Relaxed structures: CsLiSeO4

In CsLiSeO4, every Se atom was replaced by S or Te. Each began in the structure of CsLiSeO4, and the atoms and the lattice relaxed within its symmetry.

CsLiSeO4 (F-43m), relaxed in AM05 (VASP):
{"group": "F-43m", "cell": {"a": 8.222}, "sites": [["Cs", "4a", 0, 0, 0], ["Li", "4c", 0.25, 0.25, 0.25], ["O", "16e", 0.1161, 0.1161, 0.3839], ["Se", "4b", 0, 0, 0.5]]}

CsLiSeO4 (F-43m), relaxed in r2SCAN+D4 (our DFT code):
{"group": "F-43m", "cell": {"a": 8.11}, "sites": [["Cs", "4a", 0, 0, 0], ["Li", "4c", 0.25, 0.25, 0.25], ["O", "16e", 0.1165, 0.1165, 0.3835], ["Se", "4b", 0, 0, 0.5]]}

CsLiSO4 (F-43m), relaxed in r2SCAN (our DFT code):
{"group": "F-43m", "cell": {"a": 7.806}, "sites": [["Cs", "4a", 0, 0, 0], ["Li", "4c", 0.25, 0.25, 0.25], ["O", "16e", 0.1093, 0.1093, 0.3907], ["S", "4b", 0, 0, 0.5]]}

CsLiSO4 (F-43m), relaxed in AM05 (VASP):
{"group": "F-43m", "cell": {"a": 7.852}, "sites": [["Cs", "4a", 0, 0, 0], ["Li", "4c", 0.25, 0.25, 0.25], ["O", "16e", 0.109, 0.109, 0.391], ["S", "4b", 0, 0, 0.5]]}

CsLiSO4 (F-43m), relaxed in r2SCAN+D4 (our DFT code):
{"group": "F-43m", "cell": {"a": 7.78}, "sites": [["Cs", "4a", 0, 0, 0], ["Li", "4c", 0.25, 0.25, 0.25], ["O", "16e", 0.1096, 0.1096, 0.3904], ["S", "4b", 0, 0, 0.5]]}

CsLiTeO4 (F-43m), unstable to distortion according to a learned potential, relaxed in PBEsol (our DFT code):
{"group": "F-43m", "cell": {"a": 8.524}, "sites": [["Cs", "4a", 0, 0, 0], ["Li", "4c", 0.25, 0.25, 0.25], ["O", "16e", 0.123, 0.123, 0.377], ["Te", "4b", 0, 0, 0.5]]}

CsLiTeO4 (F-43m), unstable to distortion according to a learned potential, relaxed in AM05 (VASP):
{"group": "F-43m", "cell": {"a": 8.604}, "sites": [["Cs", "4a", 0, 0, 0], ["Li", "4c", 0.25, 0.25, 0.25], ["O", "16e", 0.1224, 0.1224, 0.3776], ["Te", "4b", 0, 0, 0.5]]}

CsLiTeO4 (F-43m), unstable to distortion according to a learned potential, relaxed in r2SCAN+D4 (our DFT code):
{"group": "F-43m", "cell": {"a": 8.484}, "sites": [["Cs", "4a", 0, 0, 0], ["Li", "4c", 0.25, 0.25, 0.25], ["O", "16e", 0.1229, 0.1229, 0.3771], ["Te", "4b", 0, 0, 0.5]]}

CsLiSO4 (F-43m), held on the lattice of CsLiSeO4, relaxed in r2SCAN (our DFT code):
{"group": "F-43m", "cell": {"a": 8.136}, "sites": [["Cs", "4a", 0, 0, 0], ["Li", "4c", 0.25, 0.25, 0.25], ["O", "16e", 0.1056, 0.1056, 0.3944], ["S", "4b", 0, 0, 0.5]]}

CsLiSO4 (F-43m), held on the lattice of CsLiSeO4, relaxed in PBEsol (our DFT code):
{"group": "F-43m", "cell": {"a": 8.145}, "sites": [["Cs", "4a", 0, 0, 0], ["Li", "4c", 0.25, 0.25, 0.25], ["O", "16e", 0.106, 0.106, 0.394], ["S", "4b", 0, 0, 0.5]]}

CsLiSO4 (F-43m), held on the lattice of CsLiSeO4, relaxed in AM05 (VASP):
{"group": "F-43m", "cell": {"a": 8.222}, "sites": [["Cs", "4a", 0, 0, 0], ["Li", "4c", 0.25, 0.25, 0.25], ["O", "16e", 0.1049, 0.1049, 0.3951], ["S", "4b", 0, 0, 0.5]]}

CsLiSO4 (F-43m), held on the lattice of CsLiSeO4, relaxed in r2SCAN+D4 (our DFT code):
{"group": "F-43m", "cell": {"a": 8.11}, "sites": [["Cs", "4a", 0, 0, 0], ["Li", "4c", 0.25, 0.25, 0.25], ["O", "16e", 0.1059, 0.1059, 0.3941], ["S", "4b", 0, 0, 0.5]]}
